Relaxed structures: InGaAlAs3

One point defect at a time was put into InGaAlAs3: Al-on-Ga antisite (site 1 of 2); As-on-Ga antisite (site 2 of 2); As vacancy (site 2 of 6). The perfect cell has 24 atoms. Its lattice was held, and the atoms relaxed.

InGaAlAs3 (Pm), relaxed in PBEsol (VASP):
{"group": "Pm", "cell": {"a": 7.114, "b": 4.109, "c": 10.055, "beta": 90.03}, "sites": [["Al", "1a", 0.004, 0, 0.7559], ["Al", "1a", 0.6669, 0, 0.083], ["As", "1a", 0.0022, 0, 0.0032], ["As", "1a", 0.3178, 0, 0.6539], ["As", "1a", 0.6541, 0, 0.3274], ["As", "1b", 0.1775, 0.5, 0.3269], ["As", "1b", 0.4993, 0.5, 0.0097], ["As", "1b", 0.8486, 0.5, 0.679], ["Ga", "1a", 0.3306, 0, 0.409], ["Ga", "1b", 0.1673, 0.5, 0.0835], ["In", "1b", 0.4964, 0.5, 0.7495], ["In", "1b", 0.8353, 0.5, 0.4192]]}

A neutral Al-on-Ga antisite (site 1 of 2) in InGaAlAs3 (Pm), 24-atom cell, relaxed in PBEsol (VASP):
24
Lattice="-7.1143 -4.1088 0.0017 7.1143 -4.1088 -0.0017 -0.0024 4.1088 10.0553" pbc="T T T"
Al -0.026 -4.107 2.454
In -3.531 -2.054 2.521
In 3.58 -2.054 2.518
Al -0.026 -0.002 2.454
As 1.077 -6.163 3.227
As 1.077 -2.054 3.234
As -2.26 -4.11 3.478
As -2.26 0.002 3.478
In -5.944 -2.054 5.842
In 1.165 -2.054 5.844
Ga -2.353 -4.109 5.94
Ga -2.353 0 5.94
As -1.269 -2.054 6.772
As 5.85 -2.054 6.765
As -4.655 0.001 6.764
As 2.459 -0.001 6.763
Al -1.193 -2.054 9.223
Al -4.747 -0.001 9.222
Al 2.367 0.001 9.221
Ga -1.192 2.054 9.215
As -0.016 -4.11 10.022
As -3.556 -2.054 9.956
As 3.559 -2.054 9.958
As -0.016 0.002 10.022

A neutral As-on-Ga antisite (site 2 of 2) in InGaAlAs3 (Pm), 24-atom cell, relaxed in PBEsol (VASP):
24
Lattice="-7.1143 -4.1088 0.0017 7.1143 -4.1088 -0.0017 -0.0024 4.1088 10.0553" pbc="T T T"
Al 0.001 -4.109 2.447
In 3.582 -2.069 2.489
In -3.532 -2.04 2.491
Al -0.028 0 2.452
As 1.085 -6.169 3.222
As 1.085 -2.049 3.222
As -2.249 -4.109 3.368
As -2.26 0 3.476
In 1.164 -2.073 5.82
In -5.95 -2.036 5.821
Ga -2.381 0 5.933
As -2.355 -4.109 5.968
As -1.232 -1.961 6.817
As -4.669 0 6.772
As 2.367 0 6.797
As -1.232 1.961 6.817
Al -4.753 0 9.229
Al 2.361 0 9.235
Ga -1.182 -2.038 9.258
Ga -1.182 2.038 9.258
As -3.557 -2.057 9.936
As 3.557 -2.052 9.934
As -0.021 -4.109 10.023
As 0.003 0 10.05

A neutral As vacancy (site 2 of 6) in InGaAlAs3 (Pm), 24-atom cell, spin-polarized, relaxed in PBEsol (VASP):
23
Lattice="-7.1143 -4.1088 0.0017 7.1143 -4.1088 -0.0017 -0.0024 4.1088 10.0553" pbc="T T T"
As -0.003 -8.193 0.046
As -3.508 -6.163 0.023
As -0.003 -4.133 0.046
In -3.795 -2.054 1.689
Al -0.123 -4.099 2.575
Al -0.123 -0.009 2.575
In 3.663 -2.054 2.653
As 1.076 -6.163 3.217
As 1.098 -2.054 3.254
As -2.439 -3.882 3.368
As -2.439 -0.227 3.368
Ga -2.384 -4.045 5.87
In -5.83 -2.054 5.893
In 1.203 -2.054 5.869
Ga -2.384 -0.064 5.87
As 5.847 -2.054 6.644
As -1.246 -2.054 6.774
As -4.609 0.043 6.922
As 2.505 -0.043 6.921
Ga -0.866 2.054 9.072
Ga -1.195 -2.054 9.218
Al -4.689 0.022 9.42
Al 2.425 -0.022 9.419
